Monoclinic TiWN from first principles

The starting structure is that of Nb2N (P-31m), with Nb replaced by equal parts of Ti and W in one ordered arrangement.

Method
VASP relaxed the cell in LDA, with PBE PAW potentials (N, Ti_sv, W_sv), a 520 eV cutoff, Gaussian smearing of 0.1 eV. A copy was also relaxed with the machine-learned potential PET-MAD-S 1.6.

Computing times, on virtual CPUs of a shared server
Method | k-points | One run
LDA (VASP) | 8×8×7 | 3.4 min on 2 CPUs
revTPSS (VASP) | 8×8×7 | 2.5 min on 6 CPUs
PET-MAD-S 1.6 | n/a | under 1 s on 1 CPU
One run is the wall time to compute the 9-atom cell from scratch, at fixed geometry with those k-points, plus any analysis of its bands, orbitals and charges, which differs between methods.

The density of states is a broadened average over interpolated bands, and can be 20% or more from the value at the Fermi level itself. The k-mesh alone can make changes of about 3% in the density of states, so its trend here is hardly resolved.

Structure
The crystal is monoclinic (Cm). Its primitive cell in extended XYZ format, in Å:
9
Lattice="2.5301 -4.3883 -0.0048 2.5301 4.3883 -0.0048 -0.0089 0 4.7264" pbc="T T T"
N 2.499 -1.456 2.363
N 2.499 1.456 2.363
N 0.028 0 0.003
Ti 1.718 0 1.127
Ti 3.36 -2.897 3.564
Ti 3.36 2.897 3.564
W 4.205 -1.444 1.169
W 4.205 1.444 1.169
W 3.39 0 3.536

Stability
At 0 K, PET-MAD-S 1.6 finds no imaginary vibration in a supercell of 72 atoms.

Properties
Property | Method and value
Formation energy (eV/atom) | LDA gives −1.170, PET-MAD-S 1.6 gives −0.932
Bulk modulus (GPa) | PET-MAD-S 1.6 gives 259
Density of states within 0.4 eV of E_F (states/eV per atom) | LDA gives 0.40